Relaxed structures: HfSe2

Hydrostatic pressure was applied to HfSe2. The atoms and the lattice relaxed at each pressure.

HfSe2 (P42/nmc), at 0.5 GPa, relaxed in PBE (ABINIT):
{"group": "P4_2/nmc", "origin": 2, "cell": {"a": 4.602, "c": 6.736}, "sites": [["Hf", "2b", 0.25, 0.75, 0.75], ["Se", "4d", 0.25, 0.25, 0.4512]]}

HfSe2 (P42/nmc), at 1 GPa, relaxed in PBE (ABINIT):
{"group": "P4_2/nmc", "origin": 2, "cell": {"a": 4.594, "c": 6.718}, "sites": [["Hf", "2b", 0.25, 0.75, 0.75], ["Se", "4d", 0.25, 0.25, 0.4518]]}

HfSe2 (P42/nmc), at 1.5 GPa, relaxed in PBE (ABINIT):
{"group": "P4_2/nmc", "origin": 2, "cell": {"a": 4.586, "c": 6.701}, "sites": [["Hf", "2b", 0.25, 0.75, 0.75], ["Se", "4d", 0.25, 0.25, 0.4525]]}

HfSe2 (P42/nmc), at 2 GPa, relaxed in PBE (ABINIT):
{"group": "P4_2/nmc", "origin": 2, "cell": {"a": 4.579, "c": 6.683}, "sites": [["Hf", "2b", 0.25, 0.75, 0.75], ["Se", "4d", 0.25, 0.25, 0.453]]}
